Relaxed structures: YAuOSe

In YAuOSe, one O atom in 8 was replaced by H, N or S. All runs used one cell of 32 atoms, in which the atoms and the lattice relaxed.

H substituting for O in YAuOSe (Cmme), 1 in 8, relaxed in r2SCAN (VASP):
{"group": "F222", "cell": {"a": 11.069, "b": 11.187, "c": 19.158}, "sites": [["Au", "8i", 0.25, 0.1241, 0.25], ["Au", "8i", 0.25, 0.1262, 0.75], ["Au", "16k", 0.0003, 0.1251, 0.2472], ["H", "4a", 0, 0, 0], ["O", "4b", 0, 0, 0.5], ["O", "8e", 0.2432, 0, 0], ["O", "8f", 0, 0.2447, 0], ["O", "8h", 0.25, 0.25, 0.0026], ["Se", "16k", 0.1226, 0.1247, 0.8643], ["Se", "16k", 0.1242, 0.1228, 0.3606], ["Y", "16k", 0.1266, 0.126, 0.5567], ["Y", "16k", 0.1278, 0.1289, 0.0619]]}

H substituting for O in YAuOSe (Cmme), 1 in 8, relaxed in PBEsol (VASP):
{"group": "F222", "cell": {"a": 10.997, "b": 11.077, "c": 18.836}, "sites": [["Au", "8i", 0.25, 0.1246, 0.25], ["Au", "8i", 0.25, 0.1253, 0.75], ["Au", "16k", 0.0002, 0.1251, 0.2479], ["H", "4a", 0, 0, 0], ["O", "4b", 0, 0, 0.5], ["O", "8e", 0.2434, 0, 0], ["O", "8f", 0, 0.2439, 0], ["O", "8h", 0.25, 0.25, 0.0025], ["Se", "16k", 0.1236, 0.1246, 0.8642], ["Se", "16k", 0.1237, 0.1231, 0.3615], ["Y", "16k", 0.1264, 0.126, 0.5575], ["Y", "16k", 0.1279, 0.1287, 0.0626]]}

N substituting for O in YAuOSe (Cmme), 1 in 8, relaxed in r2SCAN (VASP):
{"group": "F222", "cell": {"a": 11.192, "b": 11.327, "c": 19.163}, "sites": [["Au", "8j", 0.1246, 0.25, 0.25], ["Au", "8j", 0.1257, 0.25, 0.75], ["Au", "16k", 0.125, 0.0003, 0.7503], ["N", "4b", 0, 0, 0.5], ["O", "4a", 0, 0, 0], ["O", "8e", 0.2456, 0, 0], ["O", "8f", 0, 0.2462, 0], ["O", "8h", 0.25, 0.25, 0.5025], ["Se", "16k", 0.1241, 0.125, 0.6418], ["Se", "16k", 0.1248, 0.1251, 0.1417], ["Y", "16k", 0.1227, 0.1229, 0.4456], ["Y", "16k", 0.1249, 0.1247, 0.9438]]}

N substituting for O in YAuOSe (Cmme), 1 in 8, relaxed in PBEsol (VASP):
{"group": "F222", "cell": {"a": 11.075, "b": 11.221, "c": 18.896}, "sites": [["Au", "8j", 0.1246, 0.25, 0.25], ["Au", "8j", 0.1257, 0.25, 0.75], ["Au", "16k", 0.125, 0.0004, 0.7504], ["N", "4b", 0, 0, 0.5], ["O", "4a", 0, 0, 0], ["O", "8e", 0.2456, 0, 0], ["O", "8f", 0, 0.2462, 0], ["O", "8h", 0.25, 0.25, 0.5027], ["Se", "16k", 0.1235, 0.1247, 0.6405], ["Se", "16k", 0.125, 0.1251, 0.1406], ["Y", "16k", 0.1231, 0.1231, 0.4448], ["Y", "16k", 0.1248, 0.1246, 0.9428]]}

S substituting for O in YAuOSe (Cmme), 1 in 8, relaxed in r2SCAN (VASP):
{"group": "F222", "cell": {"a": 11.398, "b": 11.428, "c": 19.094}, "sites": [["Au", "8i", 0.25, 0.1239, 0.25], ["Au", "8i", 0.25, 0.1265, 0.75], ["Au", "16k", 0.0016, 0.1253, 0.2472], ["O", "4b", 0, 0, 0.5], ["O", "8e", 0.2433, 0, 0.5], ["O", "8f", 0, 0.2435, 0.5], ["O", "8h", 0.25, 0.25, 0.5005], ["S", "4a", 0, 0, 0], ["Se", "16k", 0.1233, 0.1237, 0.3585], ["Se", "16k", 0.1277, 0.1225, 0.8587], ["Y", "16k", 0.1231, 0.1236, 0.5561], ["Y", "16k", 0.1381, 0.1372, 0.0633]]}

S substituting for O in YAuOSe (Cmme), 1 in 8, relaxed in PBEsol (VASP):
{"group": "F222", "cell": {"a": 11.294, "b": 11.3, "c": 18.82}, "sites": [["Au", "8j", 0.124, 0.25, 0.25], ["Au", "8j", 0.1266, 0.25, 0.75], ["Au", "16k", 0.1254, 0.0014, 0.2532], ["O", "4a", 0, 0, 0], ["O", "8e", 0.2443, 0, 0], ["O", "8f", 0, 0.2438, 0], ["O", "8h", 0.25, 0.25, 0.5007], ["S", "4b", 0, 0, 0.5], ["Se", "16k", 0.1206, 0.1278, 0.6398], ["Se", "16k", 0.1229, 0.1222, 0.1408], ["Y", "16k", 0.1239, 0.1232, 0.9433], ["Y", "16k", 0.1372, 0.1382, 0.4356]]}
